Crystal record: Li3SiC2 (Imm2)

The starting structure is that of LiC (Immm), with 1/3 of the C replaced by Si in one ordered arrangement.

Method
GPAW relaxed the cell in PBE, with GPAW's PBE PAW data sets, plane waves to 550 eV, Gaussian smearing of 0.02 eV. That geometry also served for the hybrid HSE06@PBE (GPAW). A copy was also relaxed with the machine-learned potential PET-MAD-S 1.6.

Computing times, on virtual CPUs of a shared server
Method | k-points | One run
PBE (GPAW) | 6×6×6 | 2.9 min on 4 CPUs
r2SCAN+D3(BJ) (GPAW) | 6×6×6 | 8.9 min on 4 CPUs
HSE06@PBE (GPAW) | 3×3×3 | 2.7 min on 2 CPUs
PET-MAD-S 1.6 | n/a | under 1 s on 1 CPU
One run is the wall time to compute the 12-atom cell from scratch, at fixed geometry with those k-points, plus any analysis of its bands, orbitals and charges, which differs between methods.

A machine-learned potential finds that this structure, once disturbed, distorts and gains at least 137 meV per atom. The HSE06@PBE k-mesh misses a band edge, which was reached by a step of 0.27 eV along the PBE bands. The formation energy's elemental references include diamond-cubic C.

Properties
Property | Method and value
Band gap (eV) | PBE gives 1.11, HSE06@PBE gives 1.82
Formation energy (eV/atom) | PBE gives 0.288, PET-MAD-S 1.6 gives 0.262
Volume per atom (Å³) | PBE gives 15.21, PET-MAD-S 1.6 gives 15.10

In PBE the gap is indirect; the valence edge is mainly C p and Si p; the conduction edge is mainly C p and Si p.

Stability
At 0 K, PET-MAD-S 1.6 finds it unstable against strain. In PBE it is unstable against its elements.

Structure
data_Li3SiC2
_symmetry_space_group_name_H-M 'Imm2'
_symmetry_Int_Tables_number 44
_cell_length_a 3.971
_cell_length_b 5.649
_cell_length_c 16.276
_cell_angle_alpha 90
_cell_angle_beta 90
_cell_angle_gamma 90
loop_
_atom_site_label
_atom_site_fract_x
_atom_site_fract_y
_atom_site_fract_z
Li1 0 0.2537 0.8502
Li2 0 0.228 0.4824
Li3 0 0.2284 0.1821
C1 0 0 0.9461
C2 0 0 0.2921
C3 0 0 0.3698
C4 0 0 0.6038
Si1 0 0 0.7091
Si2 0 0 0.0499